Tetragonal Mn2PtPdNi2 from first principles

Mn2PtPdNi2 was modelled from Fe2PtPdNi2 (P4/mmm; itself made from NiFe by substitution) by replacing Fe by Mn.

Method
Our DFT code relaxed the cell in r2SCAN, with our DFT code's soft PAW datasets, plane waves to 500 eV, Gaussian smearing of 0.1 eV. A copy was also relaxed with the hybrid HSE06 (our DFT code) and PBEsol (our DFT code).

Computing times, on virtual CPUs of a shared AMD EPYC server
Method | k-points | One run
r2SCAN (our DFT code) | 13×13×3 | 78 s on 1 CPU
PBEsol (our DFT code) | 13×13×3 | 44 s on 1 CPU
v2-sregTM (VASP) | 13×13×3 | not given
SCAN (VASP) | 13×13×3 | not given
r2SCAN+SOC (VASP) | 13×13×3 | not given
HSE06 (our DFT code) | 11×11×3 | 55 s on 8 CPUs
PBEsol+DMFT (w2dynamics) | 16×16×4 | not given
One run is the wall time to compute the 6-atom cell from scratch, at fixed geometry with those k-points, plus any analysis of its bands, orbitals and charges, which differs between methods. DMFT's k-points and times are for primitive cells, which can have fewer atoms, and one run covers its bands and all the iterations of its loop.

r2SCAN tends to overstate a metal's moments. The formation energy's elemental references include antiferromagnetic fcc Mn. HSE06 tends to make a metal's bands too wide and its moments too large, so a GGA is often nearer to measurement. The density of states is a broadened average over interpolated bands, and can be 20% or more from the value at the Fermi level itself. Bulk Mn2PtPdNi2 was computed with parallel spins. At its relaxed geometry under PBEsol, the lower of two antiparallel starts ends within 15 meV per magnetic atom, so the true order is left open.

Properties
Property | r2SCAN | HSE06 | PBEsol
Formation energy (eV/atom) | −0.259 | −0.379 | −0.017
Spin moment per atom (μB) | 1.68 | 1.81 | 1.51
Volume per atom (Å³) | 13.44 | 14.00 | 12.92
Bulk modulus (GPa) | 170 | n/a | 182
Density of states at E_F (states/eV per atom) | 0.56 | 0.35 | 1.04
Shear modulus (GPa) | 71 | n/a | 65

It has no band gap in r2SCAN, and the states at the Fermi level are mainly Ni d and Pt d. It has none in HSE06 either. Local-orbital PBEsol in the program CP2K has no result, as it didn't converge within the allowed steps. Dynamical mean-field theory (PBEsol+DMFT in w2dynamics; U = 6 eV and J = 0.76 eV on Mn d; U = 8.5 eV and J = 0.93 eV on Ni d; U = 5.1 eV and J = 0.7 eV on Pd d) describes the paramagnet at 600 K. Such results depend on U and J. The paramagnet is a bad metal, in which d electrons of Mn scatter too strongly to form quasiparticles, so it has no mass enhancement. It has unscreened d moments of up to 3.8 μB.

Stability
At 0 K, PBEsol finds no imaginary vibration at the zone centre, though HSE06 finds it unstable against strain.

Structure
The crystal is tetragonal (P4/mmm). Its primitive cell in extended XYZ format, in Å:
6
Lattice="2.792 0 0 0 2.792 0 0 0 10.3472" pbc="T T T"
Mn 0 0 7.037
Mn 0 0 3.31
Ni 1.396 1.396 8.612
Ni 1.396 1.396 1.735
Pd 1.396 1.396 5.174
Pt 0 0 0